La5YP2As4 (C2/m)

This crystal was built from La3PAs2 (Immm) by replacing 16.7% of the La by Y in an ordered pattern.

Structure relaxed by r2SCAN in the program VASP. Relaxed separately: PBEsol (VASP) and the machine-learned potential PET-OMat-S.

Computing times, on virtual CPUs of a shared Intel Xeon server
Method | k-points | One run
r2SCAN (VASP) | 5×4×5 | 2.2 min on 16 CPUs
PBEsol (VASP) | 5×4×5 | 3.7 min on 6 CPUs
HSE06 (VASP) | 6×4×6 | 54 min on 16 CPUs
PET-OMat-S | n/a | under 1 s on 1 CPU
One run is the wall time to compute the 12-atom cell from scratch, at fixed geometry with those k-points, plus any analysis of its bands, orbitals and charges, which differs between methods. HSE06 (VASP) takes its exact exchange from every second k-point along each axis.

The formation energy's elemental references include orthorhombic P. The density of states is a broadened average over interpolated bands, and can be 20% or more from the value at the Fermi level itself.

The crystal is monoclinic (C2/m). Its primitive cell in extended XYZ format, in Å:
12
Lattice="4.3042 6.1018 0 4.3026 -6.1007 0 -2.1521 -3.0509 -6.4662" pbc="T T T"
P 4.294 -3.113 0
P 4.313 3.114 0
As 4.347 -3.046 -4.35
As -0.044 -3.054 -4.35
As 6.499 0.005 -2.116
As 2.108 -0.003 -2.116
Y 0 0 0
La 4.303 0.001 0
La 2.151 -3.05 -2.12
La 2.152 3.051 -2.106
La 0 0 -4.36
La 4.303 0.001 -4.346

Method | Formation energy (eV/atom) | Volume per atom (Å³) | Bulk modulus (GPa) | Density of states within 0.4 eV of E_F (states/eV per atom)
r2SCAN | −1.835 | 28.30 | n/a | 0.09
PBEsol | −1.543 | 27.12 | n/a | 0.17
PET-OMat-S | −1.559 | 28.22 | 67 | n/a

It has no band gap in r2SCAN, and the states at the Fermi level are mainly La d and As p. It has none in HSE06 either.

At 0 K, PET-OMat-S finds no imaginary vibration at the zone centre. Its r2SCAN energy of mixing from La3PAs2 and Y3PAs2 in the Immm structure is +14 meV/atom.